Computed properties of W3Ru5 (P-6m2)

This crystal was modelled from Mo3Ru5 (P-6m2; itself made from Ru by substitution) by replacing Mo by W.

r2SCAN: meta-GGA DFT (our DFT code), gave the structure
PBEsol: plane-wave DFT (our DFT code), relaxed for itself

Computing times, on virtual CPUs of a shared Intel Xeon server
Method | k-points | One run
r2SCAN (our DFT code) | 15×15×2 | 1.7 min on 1 CPU
PBEsol (our DFT code) | 15×15×2 | 69 s on 1 CPU
r2SCAN-L (VASP) | 15×15×2 | not given
MS2 (VASP) | 15×15×2 | not given
HSE06 (our DFT code) | 12×12×2 | 74 s on 6 CPUs
One run is the wall time to compute the 8-atom cell from scratch, at fixed geometry with those k-points, plus any analysis of its bands, orbitals and charges, which differs between methods.

The resistivity is only the part that phonons cause in a perfect, ordered crystal, by the Boltzmann equation with harmonic phonons and no thermal expansion. In tests, half of 74 compounds measured 1.1 to 2 times r2SCAN's value, or 1.2 to 2.1 times PBEsol's, in part from their defects. A quarter measured more, carbides often several times as much, and a few about a third less than was computed. Spin-orbit coupling is left out, and can matter with W: in tests with Ta, W, Re, Ir and Pt, leaving it out put the resistivity 4 to 36% low. The mean over directions is the inverse of the mean conductivity, and is near a polycrystal's value.

data_W3Ru5
_symmetry_space_group_name_H-M 'P-6m2'
_symmetry_Int_Tables_number 187
_cell_length_a 2.752
_cell_length_b 2.752
_cell_length_c 17.595
_cell_angle_alpha 90
_cell_angle_beta 90
_cell_angle_gamma 120
loop_
_atom_site_label
_atom_site_fract_x
_atom_site_fract_y
_atom_site_fract_z
W1 0.6667 0.3333 0
W2 0.6667 0.3333 0.2533
Ru1 0.3333 0.6667 0.1268
Ru2 0.3333 0.6667 0.3797
Ru3 0.6667 0.3333 0.5

At 0 K, r2SCAN finds no imaginary vibration in a supercell of 400 atoms. In r2SCAN it is unstable against its elements.

Property | r2SCAN | PBEsol
Formation energy (eV/atom) | 0.104 | 0.078
Volume per atom (Å³) | 14.42 | 14.24
Resistivity from phonons at 300 K (mean over directions), in μΩ cm | 24.1 | 20.7
Bulk modulus (GPa) | n/a | 329

It has no band gap in r2SCAN, and the states at the Fermi level are mainly Ru d and W d. It has none in HSE06 either.